Sr3YVO6 (C2/c)

The starting structure is that of Sr3YRhO6 (R-3c), with Rh replaced by V.

Method
VASP relaxed the atoms and the lattice in PBE+U, with PBE PAW potentials (O, V_pv, Sr_sv, Y_sv), a 520 eV cutoff, Gaussian smearing of 0.05 eV, U = 3.25 eV on V d and 3×3×3 k-points along the computed cell's own vectors. r2SCAN was run once at that geometry, with no U, from the same starting spins. The spins are collinear and spin–orbit coupling is left out, so no moment has an orbital part. An atom's moment is the part within a sphere round it, so the atoms' moments needn't add up to the cell's. In a test, such moments on V to Ni lay typically 0.2 to 0.4 μB from measured ordered moments. In a test, a search of spin orders like the one below ended with antiparallel spins for three in four known antiferromagnets, and with parallel ones for seven in eight ferromagnets.

Computing times, on virtual CPUs of a shared Intel Xeon server
Method | k-points | Work | Runs | Total CPU time
PBE+U (VASP) | 3×3×3 | 1 cell of 22 atoms, relaxed | 12 | 6 h
r2SCAN (VASP) | 3×3×3 | 1 cell of 22 atoms, fixed geometry | 1 | 56 min
A total includes any relaxation, mostly from another method's geometry, and further runs for band edges, spin states, other properties or references, whose cells and meshes can differ.

The relaxed crystal lies within 0.1 Å of the higher symmetry R-3c. In a test of crystals so near a higher symmetry, about one in twenty had stopped over 1 meV per atom short of its minimum. The PBE+U formation energy is against the pure elements, each relaxed by the same method but with no U on V. It includes the fitted corrections of Wang et al. (2021) that the Materials Project uses: −0.687 eV for each O and −1.700 eV for each V. In a test on known compounds, such values lay typically 0.05 eV per atom from measured enthalpies, and over 0.18 in one case of ten. It doesn't show whether the crystal is stable against other compounds.

Results
Property | Method and value
Net spin moment of the 22-atom cell | PBE+U gives 4.00 μB, r2SCAN gives 4.00 μB
Formation energy | PBE+U gives −3.207 eV/atom
Volume | PBE+U gives 14.75 Å³ per atom

In PBE+U the state given has parallel spins, and a gap at the computed k-points. Its spins started with sizes of 3 μB on V. The crystal was first relaxed from a start with parallel spins, and one other pattern of signs was then tried at that geometry. The first state was taken further. The other had antiparallel spins that cancel, and lay 13 meV per atom of V above it. An order that wasn't tried may lie lower. While the symmetry was kept, the lowest of these states had partly filled d levels and no gap. So it was relaxed again with no symmetry, which lets the d orbitals fill otherwise. That lowered it by 47 meV per atom, and gave the structure and values here. The orders weren't compared again. Any distortions of under 0.02 Å were then averaged out. The crystal started in the space group R-3c and ended in C2/c. That change may belong to this one state at 0 K, and need not be seen in a sample.

Structure
The crystal is monoclinic (C2/c). Its 22-atom cell in JSON:
{"lattice_angstrom": [[4.9828, 2.8768, 3.8222], [-4.9515, 2.8566, 3.7967], [-0.0019, -5.7164, 3.7967]], "species": ["O", "O", "O", "O", "O", "O", "O", "O", "O", "O", "O", "O", "V", "V", "Sr", "Sr", "Sr", "Sr", "Sr", "Sr", "Y", "Y"], "fractional": [[0.7878, 0.4553, 0.5928], [0.5877, 0.7855, 0.4587], [0.4547, 0.5876, 0.7852], [0.0432, 0.7141, 0.9117], [0.9103, 0.0406, 0.7138], [0.7101, 0.9065, 0.044], [0.2101, 0.5429, 0.4075], [0.4103, 0.2128, 0.5417], [0.5432, 0.4107, 0.2151], [0.9547, 0.2842, 0.0886], [0.2878, 0.0918, 0.9563], [0.0877, 0.9576, 0.2865], [0.499, 0.4991, 0.5002], [0.999, 0.9991, 0.0002], [0.8844, 0.6124, 0.2515], [0.6136, 0.2478, 0.8869], [0.1136, 0.3858, 0.7489], [0.749, 0.1115, 0.3878], [0.3844, 0.7504, 0.1135], [0.249, 0.8868, 0.6125], [0.749, 0.7473, 0.752], [0.249, 0.2509, 0.2484]]}

Spin moments in μB, in the same order of atoms:
PBE+U: 0.00 0.00 0.00 0.00 0.00 0.00 0.00 0.00 0.00 0.00 0.00 0.00 1.82 1.82 0.00 0.00 0.00 0.00 0.00 0.00 0.04 0.04
r2SCAN: 0.01 0.00 0.00 0.00 0.00 0.01 0.01 0.00 0.00 0.00 0.01 0.00 1.76 1.76 0.00 0.00 0.00 0.00 0.00 0.00 0.04 0.04